Relaxed structures: NbS2

Superlattices of NbS2 and NbSe2 were built with (0001) interfaces. Each has n planes of S and then n of Se, and n was varied. Each stands free: its atoms and lattice relaxed, so the two kinds of layer share one in-plane lattice. The two pure crystals are given unstrained, in the same structure.

NbSeS (R3m), 1 + 1 superlattice, relaxed in r2SCAN+D3(BJ) (VASP):
{"group": "R3m", "cell": {"a": 3.422, "c": 18.625}, "sites": [["Nb", "3a", 0, 0, 0.0036], ["S", "3a", 0, 0, 0.75], ["Se", "3a", 0, 0, 0.2464]]}

NbSeS (R3m), 1 + 1 superlattice, relaxed in rev-vdW-DF2 (VASP):
{"group": "R3m", "cell": {"a": 3.396, "c": 18.707}, "sites": [["Nb", "3a", 0, 0, 0.0037], ["S", "3a", 0, 0, 0.7514], ["Se", "3a", 0, 0, 0.245]]}

NbSeS (R-3m), 2 + 2 superlattice, relaxed in r2SCAN+D3(BJ) (VASP):
{"group": "R-3m", "cell": {"a": 3.416, "c": 37.307}, "sites": [["Nb", "3a", 0, 0, 0], ["Nb", "3b", 0, 0, 0.5], ["S", "6c", 0, 0, 0.3737], ["Se", "6c", 0, 0, 0.1218]]}

NbSeS (R-3m), 2 + 2 superlattice, relaxed in rev-vdW-DF2 (VASP):
{"group": "R-3m", "cell": {"a": 3.395, "c": 37.443}, "sites": [["Nb", "3a", 0, 0, 0], ["Nb", "3b", 0, 0, 0.5], ["S", "6c", 0, 0, 0.3743], ["Se", "6c", 0, 0, 0.1211]]}

NbSeS (P3m1), 3 + 3 superlattice, relaxed in r2SCAN+D3(BJ) (VASP):
{"group": "P3m1", "cell": {"a": 3.419, "c": 18.692}, "sites": [["Nb", "1a", 0, 0, 0.0034], ["Nb", "1b", "1/3", "2/3", 0.323], ["Nb", "1c", "2/3", "1/3", 0.67], ["S", "1a", 0, 0, 0.2436], ["S", "1b", "1/3", "2/3", 0.0838], ["S", "1c", "2/3", "1/3", 0.9229], ["Se", "1a", 0, 0, 0.7596], ["Se", "1b", "1/3", "2/3", 0.5804], ["Se", "1c", "2/3", "1/3", 0.4133]]}

NbSeS (P3m1), 3 + 3 superlattice, relaxed in rev-vdW-DF2 (VASP):
{"group": "P3m1", "cell": {"a": 3.396, "c": 18.768}, "sites": [["Nb", "1a", 0, 0, 0.0034], ["Nb", "1b", "1/3", "2/3", 0.3229], ["Nb", "1c", "2/3", "1/3", 0.6701], ["S", "1a", 0, 0, 0.2422], ["S", "1b", "1/3", "2/3", 0.0849], ["S", "1c", "2/3", "1/3", 0.9217], ["Se", "1a", 0, 0, 0.761], ["Se", "1b", "1/3", "2/3", 0.5792], ["Se", "1c", "2/3", "1/3", 0.4146]]}

NbSeS (R-3m), 4 + 4 superlattice, relaxed in r2SCAN+D3(BJ) (VASP):
{"group": "R-3m", "cell": {"a": 3.415, "c": 74.828}, "sites": [["Nb", "6c", 0, 0, 0.1235], ["Nb", "6c", 0, 0, 0.3735], ["S", "6c", 0, 0, 0.0603], ["S", "6c", 0, 0, 0.3133], ["Se", "6c", 0, 0, 0.1874], ["Se", "6c", 0, 0, 0.4344]]}

NbSeS (R-3m), 4 + 4 superlattice, relaxed in rev-vdW-DF2 (VASP):
{"group": "R-3m", "cell": {"a": 3.395, "c": 75.106}, "sites": [["Nb", "6c", 0, 0, 0.1235], ["Nb", "6c", 0, 0, 0.3735], ["S", "6c", 0, 0, 0.0605], ["S", "6c", 0, 0, 0.3136], ["Se", "6c", 0, 0, 0.1871], ["Se", "6c", 0, 0, 0.4341]]}

NbSe2 (R-3m), relaxed in rev-vdW-DF2 (VASP):
{"group": "R-3m", "cell": {"a": 3.447, "c": 19.327}, "sites": [["Nb", "3a", 0, 0, 0], ["Se", "6c", 0, 0, 0.2461]]}
